Relaxed structures: TaMo2Si6

One point defect at a time was put into TaMo2Si6: Si vacancy (next to 2 Mo, 5 Si and 3 Ta); Mo vacancy; Ta vacancy. The perfect cell has 36 atoms. Its lattice was held, and the atoms relaxed.

TaMo2Si6 (C222), relaxed in r2SCAN:
{"group": "C222", "cell": {"a": 4.677, "b": 8.046, "c": 6.534}, "sites": [["Mo", "4k", 0.25, 0.25, 0.6652], ["Si", "4g", 0, 0.3373, 0], ["Si", "8l", 0.2414, 0.4181, 0.3348], ["Ta", "2a", 0, 0, 0]]}

TaMo2Si6 (C222), relaxed in PBEsol:
{"group": "C222", "cell": {"a": 4.665, "b": 8.028, "c": 6.525}, "sites": [["Mo", "4k", 0.25, 0.25, 0.6651], ["Si", "4g", 0, 0.337, 0], ["Si", "8l", 0.2422, 0.4179, 0.3349], ["Ta", "2a", 0, 0, 0]]}

A neutral Si vacancy (next to 2 Mo, 5 Si and 3 Ta) in TaMo2Si6 (C222), 36-atom cell, relaxed in r2SCAN:
35
Lattice="-4.6772 0 -6.5341 4.6772 0 -6.5341 -4.6772 -8.0464 0" pbc="T T T"
Si -3.448 -7.407 -10.911
Si -3.561 -4.674 -10.875
Si -1.102 -3.36 -10.894
Si -1.221 -0.646 -10.875
Mo -1.152 -2.021 -8.776
Si -5.906 -7.407 -8.691
Mo -3.505 -6.024 -8.706
Si -5.793 -4.674 -8.727
Si -1.117 -4.686 -8.727
Si 1.102 -3.36 -8.709
Si -3.521 -3.319 -8.712
Si 1.221 -0.646 -8.728
Si -3.389 -0.693 -8.62
Ta -4.649 -8.038 -6.526
Ta -0.028 -8.038 -6.542
Si -7.016 -6.839 -6.534
Si -2.339 -6.775 -6.534
Si -4.688 -5.306 -6.536
Si 0.01 -5.306 -6.532
Ta -2.339 -4.05 -6.534
Ta 2.339 -4.021 -6.534
Si -4.592 -2.669 -6.535
Si -0.085 -2.669 -6.533
Si 2.339 -1.31 -6.534
Mo -5.857 -6.019 -4.354
Mo -1.172 -6.024 -4.363
Si -1.157 -3.319 -4.356
Mo 1.172 -2.01 -4.356
Si -1.288 -0.693 -4.448
Si -3.492 -7.415 -4.298
Si -3.56 -4.686 -4.341
Mo -3.525 -2.021 -4.292
Si -5.863 -7.415 -2.236
Mo -3.498 -6.019 -2.18
Mo -1.172 -2.01 -2.178

A neutral Si vacancy (next to 2 Mo, 5 Si and 3 Ta) in TaMo2Si6 (C222), 36-atom cell, relaxed in PBEsol:
35
Lattice="-4.6651 0 -6.5254 4.6651 0 -6.5254 -4.6651 -8.0282 0" pbc="T T T"
Si -3.447 -7.386 -10.892
Si -3.546 -4.664 -10.861
Si -1.104 -3.35 -10.88
Si -1.214 -0.646 -10.86
Mo -1.15 -2.015 -8.76
Si -5.883 -7.386 -8.684
Mo -3.497 -6.012 -8.697
Si -5.784 -4.664 -8.715
Si -1.119 -4.676 -8.716
Si -3.509 -3.317 -8.703
Si 1.104 -3.35 -8.696
Si 1.214 -0.646 -8.717
Si -3.379 -0.697 -8.6
Ta -4.636 -8.018 -6.52
Ta -0.029 -8.018 -6.531
Si -6.998 -6.829 -6.525
Si -2.333 -6.75 -6.525
Si -4.675 -5.297 -6.527
Si 0.01 -5.297 -6.523
Ta -2.333 -4.039 -6.525
Ta 2.333 -4.012 -6.525
Si -4.575 -2.655 -6.529
Si -0.09 -2.655 -6.522
Si 2.333 -1.312 -6.525
Si -1.286 -0.697 -4.451
Mo -1.168 -6.012 -4.353
Si -3.49 -7.399 -4.29
Mo -5.842 -6.006 -4.35
Si -3.546 -4.676 -4.334
Si -1.157 -3.317 -4.347
Mo -3.515 -2.015 -4.291
Mo 1.168 -2.005 -4.348
Si -5.84 -7.399 -2.236
Mo -3.488 -6.006 -2.176
Mo -1.168 -2.005 -2.177

A neutral Mo vacancy in TaMo2Si6 (C222), 36-atom cell, relaxed in r2SCAN:
{"group": "C2", "cell": {"a": 9.354, "b": 13.068, "c": 9.307, "beta": 120.17}, "sites": [["Mo", "2a", 0, 0.3325, 0], ["Mo", "2a", 0, 0.8331, 0], ["Mo", "2b", 0, 0.8333, 0.5], ["Mo", "4c", 0.2469, 0.1662, 0.497], ["Mo", "4c", 0.2477, 0.1674, 0.9975], ["Si", "4c", 0.0774, 0.1731, 0.6574], ["Si", "4c", 0.0881, 0.667, 0.1673], ["Si", "4c", 0.0883, 0.1678, 0.1689], ["Si", "4c", 0.0919, 0.6676, 0.67], ["Si", "4c", 0.1568, 0.4954, 0.5768], ["Si", "4c", 0.1676, 0.3334, 0.824], ["Si", "4c", 0.1683, 0.3329, 0.3332], ["Si", "4c", 0.1692, 0.0011, 0.591], ["Si", "4c", 0.1701, 0.0008, 0.0884], ["Si", "4c", 0.1706, 0.832, 0.8324], ["Si", "4c", 0.1717, 0.4991, 0.0896], ["Si", "4c", 0.1772, 0.8298, 0.3337], ["Ta", "4c", 0.0012, 0.5012, 0.2502], ["Ta", "4c", 0.0032, 0.9992, 0.2517]]}

A neutral Mo vacancy in TaMo2Si6 (C222), 36-atom cell, relaxed in PBEsol:
{"group": "C2", "cell": {"a": 9.33, "b": 13.051, "c": 9.285, "beta": 120.16}, "sites": [["Mo", "2a", 0, 0.3325, 0], ["Mo", "2a", 0, 0.8331, 0], ["Mo", "2b", 0, 0.8332, 0.5], ["Mo", "4c", 0.2473, 0.1662, 0.4973], ["Mo", "4c", 0.2478, 0.1675, 0.9976], ["Si", "4c", 0.0773, 0.1733, 0.6574], ["Si", "4c", 0.0876, 0.6671, 0.1672], ["Si", "4c", 0.0881, 0.1679, 0.1688], ["Si", "4c", 0.0911, 0.6675, 0.6695], ["Si", "4c", 0.157, 0.495, 0.5769], ["Si", "4c", 0.1675, 0.3335, 0.8248], ["Si", "4c", 0.1678, 0.3328, 0.3339], ["Si", "4c", 0.1689, 0.0012, 0.5905], ["Si", "4c", 0.1696, 0.0009, 0.0879], ["Si", "4c", 0.1702, 0.832, 0.8323], ["Si", "4c", 0.1715, 0.4992, 0.0892], ["Si", "4c", 0.1761, 0.8298, 0.3338], ["Ta", "4c", 0.0011, 0.5012, 0.25], ["Ta", "4c", 0.0032, 0.9993, 0.2517]]}

A neutral Ta vacancy in TaMo2Si6 (C222), 36-atom cell, relaxed in r2SCAN:
{"group": "F222", "cell": {"a": 9.354, "b": 13.068, "c": 16.093}, "sites": [["Mo", "16k", 0.1209, 0.1679, 0.1247], ["Mo", "16k", 0.1269, 0.1673, 0.6244], ["Si", "8g", 0, 0, 0.1676], ["Si", "8g", 0, 0, 0.3315], ["Si", "16k", 0.1174, 0.16, 0.9597], ["Si", "16k", 0.1185, 0.167, 0.2913], ["Si", "16k", 0.1213, 0.1678, 0.7917], ["Si", "16k", 0.131, 0.1691, 0.4603], ["Si", "16k", 0.246, 0.002, 0.0781], ["Ta", "4b", 0, 0, 0.5], ["Ta", "8i", 0.25, 0, 0.75]]}

A neutral Ta vacancy in TaMo2Si6 (C222), 36-atom cell, relaxed in PBEsol:
{"group": "F222", "cell": {"a": 9.33, "b": 13.051, "c": 16.056}, "sites": [["Mo", "16k", 0.1211, 0.1679, 0.1248], ["Mo", "16k", 0.1268, 0.1674, 0.6244], ["Si", "8g", 0, 0, 0.167], ["Si", "8g", 0, 0, 0.3316], ["Si", "16k", 0.1175, 0.1598, 0.9597], ["Si", "16k", 0.1192, 0.1671, 0.2914], ["Si", "16k", 0.1216, 0.1678, 0.7916], ["Si", "16k", 0.1305, 0.1693, 0.4603], ["Si", "16k", 0.2462, 0.0021, 0.0786], ["Ta", "4b", 0, 0, 0.5], ["Ta", "8i", 0.25, 0, 0.75]]}
